Computed properties of Cu2CdGeS4 (P1)

This crystal was derived from Cu2CdGeS4 (I-42m) by rearranging the Cu and Cd atoms into a pattern of space group P1.

We optimised the atoms and lattice with plane-wave HSE06 in VASP. For comparison we relaxed it with r2SCAN (VASP).

Computing times, on virtual CPUs of a shared Intel Xeon server
Method | k-points | One run
HSE06 (VASP) | 3×3×2 | 18 min on 16 CPUs
r2SCAN (VASP) | 4×4×3 | 4.7 min on 16 CPUs
SCAN0 (VASP) | 2×2×2 | 3.7 min on 16 CPUs
One run is the wall time to compute the 16-atom cell from scratch, at fixed geometry with those k-points, plus any analysis of its bands, orbitals and charges, which differs between methods. Semilocal runs correct the energies, forces and stresses of HSE06 (VASP) for a coarse k-mesh, and a single run's time leaves them out.

The formation energy's elemental references include the S8 molecule. The HSE06 k-mesh is coarse, which can put its gap about 0.05 eV off.

The crystal is triclinic (P1). Its primitive cell in POSCAR format:
Cu2CdGeS4
1.0
-2.7432 2.7356 -5.3652
2.7346 -2.7435 -5.3647
-5.4779 -5.4792 -0.0086
S Cu Cd Ge
8 4 2 2
Direct
0.371 0.8541 0.9793
0.9086 0.3563 0.5019
0.8786 0.8744 0.7391
0.36 0.3956 0.2284
0.8573 0.3839 0.9999
0.3553 0.8986 0.5157
0.3651 0.3652 0.7782
0.9069 0.8714 0.2593
0.5161 0.9993 0.7567
0.9835 0.5017 0.2444
0.9918 0.5051 0.7577
0.9903 0.0086 0.9901
0.5086 0.9934 0.2372
0.5064 0.493 0.5113
0.5045 0.4998 0.9942
0.9961 0.9996 0.5066

Band gap (eV): HSE06 gives 1.57, r2SCAN gives 0.59
Formation energy (eV/atom): HSE06 gives −0.507, r2SCAN gives −0.510
Volume per atom (Å³): HSE06 gives 20.13, r2SCAN gives 19.83

In HSE06 the gap is direct in this ordered cell; the valence edge is mainly Cu d and S p. SCAN0 typically makes a semiconductor's gap 0.7 eV too wide. The hybrid SCAN0 in the program VASP disagrees on the band gap, giving 2.43 eV.

A sample of this composition has been made, with a cell that fits Pmn21 (quoted by Brik et al., 2013).

At 0 K, the machine-learned potential PET-MAD-S 1.6 finds no imaginary vibration in a supercell of 64 atoms. In HSE06 another ordering, of space group Fmm2, lies 19 meV/atom lower.